Mn2Ni2Au2Ge7 (C2/m)

The starting structure is that of Ni4Au2Si7 (C2/m), with the Ni on one of its sites replaced by Mn, and Si replaced by Ge.

VASP relaxed the atoms and the lattice in PBE, with PBE PAW potentials (Mn_pv, Ni_pv, Ge_d, Au), a 520 eV cutoff, Gaussian smearing of 0.1 eV and 7×7×3 k-points along the computed cell's own vectors. The spins are collinear and spin–orbit coupling is left out, so no moment has an orbital part. An atom's moment is the part within a sphere round it, so the atoms' moments needn't add up to the cell's. In a test, such moments on V to Ni lay typically 0.2 to 0.4 μB from measured ordered moments. In a test, a search of spin orders like the one below ended with antiparallel spins for three in four known antiferromagnets, and with parallel ones for seven in eight ferromagnets.

Computing times, on virtual CPUs of a shared Intel Xeon server
Method | k-points | Work | Runs | Total CPU time
PBE (VASP) | 7×7×3 | 1 cell of 13 atoms, relaxed | 8 | 34 h
A total includes any relaxation, mostly from another method's geometry, and further runs for band edges, spin states, other properties or references, whose cells and meshes can differ.

The PBE formation energy is against the pure elements, each relaxed by the same method, and has no fitted corrections. In a test on known compounds, such values lay typically 0.05 eV per atom from measured enthalpies, and over 0.18 in one case of ten. It doesn't show whether the crystal is stable against other compounds.

The crystal is monoclinic, C2/m (No. 12), with a = 13.638 Å, b = 3.866 Å, c = 8.605 Å, β = 108.8°. These and the sites are of the conventional cell, and the computed one has 13 atoms.

Element | Site | Position | Spin moment in PBE (μB)
Mn | 4i | 0.3323, 0, 0.4132 | 2.46
Ni | 4i | 0.0069, 0, 0.8451 | −0.05
Ge | 4i | 0.1475, 0, 0.3919 | −0.06
Ge | 4i | 0.4986, 0, 0.3395 | −0.04
Ge | 4i | 0.1704, 0, 0.7839 | −0.04
Ge | 2b | 0, 1/2, 0 | 0.00
Au | 4i | 0.1848, 0, 0.1002 | 0.00

Property | Method and value
Net spin moment of the 13-atom cell | PBE gives 4.58 μB
Formation energy | PBE gives −0.067 eV/atom
Volume | PBE gives 16.52 Å³ per atom

In PBE the state given has parallel spins, and no gap or one of under 0.1 eV. Its spins started with sizes of 4 μB on Mn and 1.5 μB on Ni. The crystal was first relaxed from a start with parallel spins, and two other patterns of signs were then tried at that geometry. The first state is the one given. The nearest other had antiparallel spins that cancel, and lay 6 meV per atom of Mn above it. So small a difference leaves the true order open. The relaxation kept the symmetry of the atoms and their starting spins. Any distortions of under 0.02 Å were then averaged out.